Crystal record: Y4Co4InGa (P4/m)

This crystal was modelled from Y2Cu2In (P4/mbm) by replacing Cu by Co, then replacing 50% of the In by Ga in an ordered pattern.

How was it computed?
The geometry is from PBEsol (our DFT code, 420 eV cutoff) under symmetry constraints. Values from the hybrid HSE06 (our DFT code) and the machine-learned potential PET-OMat-S follow a separate relaxation.

Computing times, on virtual CPUs of a shared AMD EPYC server
Method | k-points | One run
PBEsol (our DFT code) | 4×4×8 | 70 s on 1 CPU
r2SCAN (our DFT code) | 4×4×8 | 69 s on 1 CPU
HISS (our DFT code) | 4×4×8 | 2.2 min on 8 CPUs
HSE06 (our DFT code) | 4×4×8 | 2.3 min on 8 CPUs
PET-OMat-S | n/a | under 1 s on 1 CPU
PBEsol+DMFT (w2dynamics) | 10×6×6 | not given
One run is the wall time to compute the 10-atom cell from scratch, at fixed geometry with those k-points, plus any analysis of its bands, orbitals and charges, which differs between methods. DMFT's k-points and times are for primitive cells, which can have fewer atoms, and one run covers its bands and all the iterations of its loop.

HSE06 tends to make a metal's bands too wide and its moments too large, so a GGA is often nearer to measurement. The density of states is a broadened average over interpolated bands, and can be 20% or more from the value at the Fermi level itself. Bulk Y4Co4InGa was computed with parallel spins. At its relaxed geometry under PBEsol, one antiparallel start ends within 15 meV per magnetic atom, so the true order is left open. A review of the runs doubts the bulk modulus and spin moment per atom from HSE06 (our DFT code), as this method may have relaxed the cell to another structure than the given one.

What does the calculation predict?
Property | PBEsol | HSE06 | PET-OMat-S
Formation energy (eV/atom) | −0.308 | n/a | −0.313
Spin moment per atom (μB) | 0.15 | 0.46 | n/a
Volume per atom (Å³) | 18.41 | n/a | 19.26
Bulk modulus (GPa) | 93 | n/a | 82
Density of states within 0.4 eV of E_F (states/eV per atom) | 0.95 | 0.36 | n/a

It has no band gap in PBEsol. It has none in HISS or HSE06 either. With 6×6×10 k-points in place of 4×4×8, PBEsol gives a spin moment per atom of 0.12 μB. r2SCAN-L in the program VASP has no result, as it failed a test of convergence. Dynamical mean-field theory (PBEsol+DMFT in w2dynamics; U = 7.3 eV and J = 0.88 eV on Co d) describes the paramagnet at 600 K. Such results depend on U and J. The paramagnet is a Fermi liquid. It has a mass enhancement of 1.5 and no large unscreened d moment.

What is known of its stability?
At 0 K, PBEsol finds no imaginary vibration at the zone centre.

Where are the atoms?
The crystal is tetragonal (P4/m). Its primitive cell in POSCAR format:
Y4Co4InGa
1.0
4.8274 0 4.8274
4.8274 0 -4.8274
0 3.9506 0
Co Y Ga In
4 4 1 1
Direct
0.3741 0.8971 0.5
0.6259 0.1029 0.5
0.1029 0.3741 0.5
0.8971 0.6259 0.5
0.1772 0.6868 0
0.8228 0.3132 0
0.3132 0.1772 0
0.6868 0.8228 0
0 0 0.5
0.5 0.5 0.5